Relaxed structures: Al4PAs2Sb

In Al4PAs2Sb, every Al atom was replaced by Ga or In. Each began in the structure of Al4PAs2Sb, and the atoms and the lattice relaxed within its symmetry.

Al4PAs2Sb (Amm2), relaxed in PBE:
{"group": "Amm2", "cell": {"a": 4.099, "b": 8.208, "c": 11.589}, "sites": [["Al", "2b", 0.5, 0, 0.5059], ["Al", "2b", 0.5, 0, 0.9889], ["Al", "4d", 0, 0.2347, 0.7523], ["As", "4e", 0.5, 0.2482, 0.3747], ["P", "2a", 0, 0, 0.6253], ["Sb", "2a", 0, 0, 0.126]]}

Ga4PAs2Sb (Amm2), relaxed in PBE:
{"group": "Amm2", "cell": {"a": 4.107, "b": 8.226, "c": 11.616}, "sites": [["As", "4e", 0.5, 0.2498, 0.3747], ["Ga", "2b", 0.5, 0, 0.5058], ["Ga", "2b", 0.5, 0, 0.9897], ["Ga", "4d", 0, 0.2355, 0.7517], ["P", "2a", 0, 0, 0.626], ["Sb", "2a", 0, 0, 0.1256]]}

In4PAs2Sb (Amm2), relaxed in PBE:
{"group": "Amm2", "cell": {"a": 4.413, "b": 8.844, "c": 12.488}, "sites": [["As", "4e", 0.5, 0.2484, 0.3748], ["In", "2b", 0.5, 0, 0.5055], ["In", "2b", 0.5, 0, 0.99], ["In", "4d", 0, 0.2361, 0.7517], ["P", "2a", 0, 0, 0.6252], ["Sb", "2a", 0, 0, 0.1261]]}

Ga4PAs2Sb (Amm2), held on the lattice of Al4PAs2Sb, relaxed in PBE:
{"group": "Amm2", "cell": {"a": 4.099, "b": 8.208, "c": 11.589}, "sites": [["As", "4e", 0.5, 0.2497, 0.3747], ["Ga", "2b", 0.5, 0, 0.5059], ["Ga", "2b", 0.5, 0, 0.9897], ["Ga", "4d", 0, 0.2354, 0.7517], ["P", "2a", 0, 0, 0.6259], ["Sb", "2a", 0, 0, 0.1256]]}
